Relaxed structures: InAlN2

Hydrostatic pressure was applied to InAlN2. The atoms and the lattice relaxed at each pressure.

InAlN2 (P3m1), relaxed in PBE+D3(BJ) (GPAW):
{"group": "P3m1", "cell": {"a": 3.311, "c": 5.463}, "sites": [["Al", "1a", 0, 0, 0.5041], ["In", "1c", "2/3", "1/3", 0.0053], ["N", "1a", 0, 0, 0.8462], ["N", "1c", "2/3", "1/3", 0.4043]]}

InAlN2 (P3m1), at 5 GPa, relaxed in PBEsol (VASP):
{"group": "P3m1", "cell": {"a": 3.272, "c": 5.406}, "sites": [["Al", "1a", 0, 0, 0.5036], ["In", "1c", "2/3", "1/3", 0.006], ["N", "1a", 0, 0, 0.8459], ["N", "1c", "2/3", "1/3", 0.4045]]}

InAlN2 (P3m1), at 5 GPa, relaxed in PBE+D3(BJ) (GPAW):
{"group": "P3m1", "cell": {"a": 3.275, "c": 5.42}, "sites": [["Al", "1a", 0, 0, 0.5036], ["In", "1c", "2/3", "1/3", 0.0064], ["N", "1a", 0, 0, 0.8455], ["N", "1c", "2/3", "1/3", 0.4044]]}

InAlN2 (P3m1), at 10 GPa, relaxed in PBEsol (VASP):
{"group": "P3m1", "cell": {"a": 3.241, "c": 5.369}, "sites": [["Al", "1a", 0, 0, 0.5032], ["In", "1c", "2/3", "1/3", 0.0071], ["N", "1a", 0, 0, 0.8451], ["N", "1c", "2/3", "1/3", 0.4045]]}

InAlN2 (P3m1), at 10 GPa, relaxed in PBE+D3(BJ) (GPAW):
{"group": "P3m1", "cell": {"a": 3.244, "c": 5.382}, "sites": [["Al", "1a", 0, 0, 0.5032], ["In", "1c", "2/3", "1/3", 0.0075], ["N", "1a", 0, 0, 0.8448], ["N", "1c", "2/3", "1/3", 0.4045]]}

InAlN2 (P3m1), at 15 GPa, relaxed in PBEsol (VASP):
{"group": "P3m1", "cell": {"a": 3.213, "c": 5.336}, "sites": [["Al", "1a", 0, 0, 0.5029], ["In", "1c", "2/3", "1/3", 0.0081], ["N", "1a", 0, 0, 0.8444], ["N", "1c", "2/3", "1/3", 0.4046]]}

InAlN2 (P3m1), at 15 GPa, relaxed in PBE+D3(BJ) (GPAW):
{"group": "P3m1", "cell": {"a": 3.215, "c": 5.349}, "sites": [["Al", "1a", 0, 0, 0.5029], ["In", "1c", "2/3", "1/3", 0.0085], ["N", "1a", 0, 0, 0.844], ["N", "1c", "2/3", "1/3", 0.4046]]}

InAlN2 (P3m1), at 20 GPa, relaxed in PBEsol (VASP):
{"group": "P3m1", "cell": {"a": 3.186, "c": 5.307}, "sites": [["Al", "1a", 0, 0, 0.5026], ["In", "1c", "2/3", "1/3", 0.0091], ["N", "1a", 0, 0, 0.8436], ["N", "1c", "2/3", "1/3", 0.4047]]}

InAlN2 (P3m1), at 20 GPa, relaxed in PBE+D3(BJ) (GPAW):
{"group": "P3m1", "cell": {"a": 3.189, "c": 5.32}, "sites": [["Al", "1a", 0, 0, 0.5026], ["In", "1c", "2/3", "1/3", 0.0095], ["N", "1a", 0, 0, 0.8433], ["N", "1c", "2/3", "1/3", 0.4046]]}
